Relaxed structures: WMoS3Se

In WMoS3Se, one Mo atom in 4 was replaced by Fe, Ta or Re. All runs used one cell of 24 atoms, in which the atoms and the lattice relaxed.

WMoS3Se (P3m1), relaxed in r2SCAN+D3(BJ) (VASP):
{"group": "P3m1", "cell": {"a": 3.201, "c": 12.516}, "sites": [["Mo", "1b", "1/3", "2/3", 0.7474], ["S", "1a", 0, 0, 0.624], ["S", "1a", 0, 0, 0.8707], ["S", "1b", "1/3", "2/3", 0.3802], ["Se", "1b", "1/3", "2/3", 0.1205], ["W", "1a", 0, 0, 0.2573]]}

Fe substituting for Mo in WMoS3Se (P3m1), 1 in 4, spin-polarized, relaxed in r2SCAN+D3(BJ) (VASP):
{"group": "P3m1", "cell": {"a": 6.412, "c": 12.433}, "sites": [["Fe", "1a", 0, 0, 0.7472], ["Mo", "3d", 0.5007, 0.0013, 0.7471], ["S", "1a", 0, 0, 0.3809], ["S", "1c", "2/3", "1/3", 0.6229], ["S", "1c", "2/3", "1/3", 0.8712], ["S", "3d", 0.0002, 0.5001, 0.3811], ["S", "3d", 0.1633, 0.3267, 0.6269], ["S", "3d", 0.1637, 0.3273, 0.8676], ["Se", "1a", 0, 0, 0.12], ["Se", "3d", 0.0001, 0.5, 0.1199], ["W", "1c", "2/3", "1/3", 0.2576], ["W", "3d", 0.1667, 0.3333, 0.2575]]}

Ta substituting for Mo in WMoS3Se (P3m1), 1 in 4, relaxed in r2SCAN+D3(BJ) (VASP):
{"group": "P3m1", "cell": {"a": 6.457, "c": 12.367}, "sites": [["Mo", "3d", 0.0004, 0.5002, 0.7471], ["S", "1a", 0, 0, 0.3807], ["S", "1c", "2/3", "1/3", 0.6243], ["S", "1c", "2/3", "1/3", 0.8701], ["S", "3d", 0.0002, 0.5001, 0.3808], ["S", "3d", 0.1686, 0.3372, 0.6226], ["S", "3d", 0.1687, 0.3373, 0.8719], ["Se", "1a", 0, 0, 0.12], ["Se", "3d", 0.5, 0, 0.12], ["Ta", "1a", 0, 0, 0.747], ["W", "1c", "2/3", "1/3", 0.2577], ["W", "3d", 0.1667, 0.3334, 0.2576]]}

Ta substituting for Mo in WMoS3Se (P3m1), 1 in 4, relaxed in PBE+D3(BJ) (VASP):
{"group": "P3m1", "cell": {"a": 6.417, "c": 12.121}, "sites": [["Mo", "3d", 0.0006, 0.5003, 0.7473], ["S", "1a", 0, 0, 0.3844], ["S", "1c", "2/3", "1/3", 0.6213], ["S", "1c", "2/3", "1/3", 0.8738], ["S", "3d", 0.0002, 0.5001, 0.3845], ["S", "3d", 0.1689, 0.3377, 0.6194], ["S", "3d", 0.1689, 0.3378, 0.8758], ["Se", "1a", 0, 0, 0.1153], ["Se", "3d", 0.5001, 0.0001, 0.1153], ["Ta", "1a", 0, 0, 0.7473], ["W", "1c", "2/3", "1/3", 0.2578], ["W", "3d", 0.1667, 0.3334, 0.2577]]}

Re substituting for Mo in WMoS3Se (P3m1), 1 in 4, relaxed in r2SCAN+D3(BJ) (VASP):
{"group": "P3m1", "cell": {"a": 6.419, "c": 12.461}, "sites": [["Mo", "3d", 0.5014, 0.0028, 0.7472], ["Re", "1a", 0, 0, 0.7473], ["S", "1a", 0, 0, 0.3806], ["S", "1c", "2/3", "1/3", 0.6234], ["S", "1c", "2/3", "1/3", 0.871], ["S", "3d", 0.0001, 0.5001, 0.3807], ["S", "3d", 0.1655, 0.3309, 0.625], ["S", "3d", 0.1655, 0.3311, 0.8694], ["Se", "1a", 0, 0, 0.1203], ["Se", "3d", 0.0001, 0.5, 0.1202], ["W", "1c", "2/3", "1/3", 0.2575], ["W", "3d", 0.1667, 0.3334, 0.2574]]}
